NiAuSn2 (P21/m)

This crystal was built from NiCuSn2 (P21/m) by replacing Cu by Au.

How was it computed?
PBEsol: plane-wave DFT, gave the structure
HSE06: hybrid DFT, relaxed for itself
r2SCAN: meta-GGA DFT, relaxed for itself
HSE12s: hybrid DFT, at the PBEsol geometry

Computing times, on virtual CPUs of a shared Intel Xeon server
Method | k-points | One run
PBEsol | 8×10×6 | 2.7 min on 1 CPU
r2SCAN | 8×10×6 | 3.2 min on 1 CPU
HSE12s | 7×8×5 | 1.8 min on 8 CPUs
HSE06 | 7×8×5 | 96 s on 8 CPUs
PBEsol+DMFT (w2dynamics) | 10×6×6 | not given
One run is the wall time to compute the 8-atom cell from scratch, at fixed geometry with those k-points, plus any analysis of its bands, orbitals and charges, which differs between methods. DMFT's k-points and times are for primitive cells, which can have fewer atoms, and one run covers its bands and all the iterations of its loop.

The cell's proportions changed by 34% as it relaxed. The properties listed below are for a state with no moment on Ni. HSE06 tends to make a metal's bands too wide and its moments too large, so a GGA is often nearer to measurement. HSE12s tends to make a metal's bands too wide and its moments too large, so a GGA is often nearer to measurement. HSE12s is a refit of the screened hybrid HSE06, with more exact exchange of half the range. The density of states is a broadened average over interpolated bands, and can be 20% or more from the value at the Fermi level itself.

Where are the atoms?
The crystal is monoclinic (P21/m). Its primitive cell in fractional coordinates:
a, b, c = 5.889, 3.572, 8.06 Å; α, β, γ = 90°, 118.2°, 90°
Ni 0.1691 0.75 0.269
Ni 0.8309 0.25 0.731
Au 0.1886 0.75 0.7641
Au 0.8114 0.25 0.2359
Sn 0.6816 0.75 0.4498
Sn 0.3184 0.25 0.5502
Sn 0.7327 0.75 0.9275
Sn 0.2673 0.25 0.0725

What is known of its stability?
At 0 K, PBEsol finds no imaginary vibration at the zone centre.

What does the calculation predict?
Method | Formation energy (eV/atom) | Volume per atom (Å³) | Density of states at E_F (states/eV per atom) | Highest phonon at Γ (cm⁻¹)
PBEsol | −0.182 | 18.68 | 0.34 | 192
HSE06 | −0.118 | 18.94 | 0.26 | n/a
r2SCAN | −0.068 | 19.07 | 0.32 | n/a
HSE12s | n/a | n/a | 0.27 | n/a

It has no band gap in PBEsol, and the states at the Fermi level are mainly Sn p and Ni d. It has none in HSE12s or HSE06 either. The machine-learned potential PET-OMat-S has no result, as it relaxes the crystal to another structure. Dynamical mean-field theory (PBEsol+DMFT in w2dynamics; U = 8.5 eV and J = 0.93 eV on Ni d) describes the paramagnet at 600 K. Such results depend on U and J. The paramagnet is a Fermi liquid. It has a mass enhancement of 1.1 and no large unscreened d moment.

What has been measured?
A sample of this composition has been made, with a cell that fits P-3m1 (Lange et al., 2006).